Relaxed structures: Ti2ZrMoSi4

A uniaxial stress strained Ti2ZrMoSi4 along [100]. Positive strain is tensile. Indices refer to the conventional cell of the ordered crystal (Pm). The atoms and the rest of the lattice relaxed, so that the only stress is the imposed one.

Ti2ZrMoSi4 (Pm), +1.2% uniaxial strain along [100], relaxed in PBE (VASP):
{"group": "Pm", "cell": {"a": 5.121, "b": 3.693, "c": 6.557, "beta": 91.38}, "sites": [["Mo", "1a", 0.8748, 0, 0.1747], ["Si", "1a", 0.1368, 0, 0.5555], ["Si", "1a", 0.3553, 0, 0.0326], ["Si", "1b", 0.6476, 0.5, 0.9521], ["Si", "1b", 0.8593, 0.5, 0.4594], ["Ti", "1a", 0.6264, 0, 0.6757], ["Ti", "1b", 0.1298, 0.5, 0.8247], ["Zr", "1b", 0.3701, 0.5, 0.3253]]}

Ti2ZrMoSi4 (Pm), +2.4% uniaxial strain along [100], relaxed in PBE (VASP):
{"group": "Pm", "cell": {"a": 5.181, "b": 3.679, "c": 6.543, "beta": 91.44}, "sites": [["Mo", "1a", 0.8752, 0, 0.1739], ["Si", "1a", 0.1365, 0, 0.5558], ["Si", "1a", 0.3553, 0, 0.0327], ["Si", "1b", 0.6473, 0.5, 0.952], ["Si", "1b", 0.8596, 0.5, 0.4585], ["Ti", "1a", 0.6259, 0, 0.6749], ["Ti", "1b", 0.1291, 0.5, 0.8259], ["Zr", "1b", 0.3711, 0.5, 0.3264]]}

Ti2ZrMoSi4 (Pm), +3.6% uniaxial strain along [100], relaxed in PBE (VASP):
{"group": "Pm", "cell": {"a": 5.242, "b": 3.666, "c": 6.529, "beta": 91.5}, "sites": [["Mo", "1a", 0.8756, 0, 0.1732], ["Si", "1a", 0.1363, 0, 0.5558], ["Si", "1a", 0.3552, 0, 0.0327], ["Si", "1b", 0.6473, 0.5, 0.9521], ["Si", "1b", 0.8597, 0.5, 0.4577], ["Ti", "1a", 0.6255, 0, 0.6741], ["Ti", "1b", 0.1283, 0.5, 0.827], ["Zr", "1b", 0.3721, 0.5, 0.3273]]}

Ti2ZrMoSi4 (Pm), +3.6% uniaxial strain along [100], other dimensions held, relaxed in PBE (VASP):
{"group": "Pm", "cell": {"a": 5.242, "b": 3.705, "c": 6.575, "beta": 91.38}, "sites": [["Mo", "1a", 0.8749, 0, 0.1739], ["Si", "1a", 0.1358, 0, 0.5553], ["Si", "1a", 0.355, 0, 0.033], ["Si", "1b", 0.6478, 0.5, 0.9525], ["Si", "1b", 0.8597, 0.5, 0.4577], ["Ti", "1a", 0.6256, 0, 0.6747], ["Ti", "1b", 0.1298, 0.5, 0.8261], ["Zr", "1b", 0.3714, 0.5, 0.3268]]}
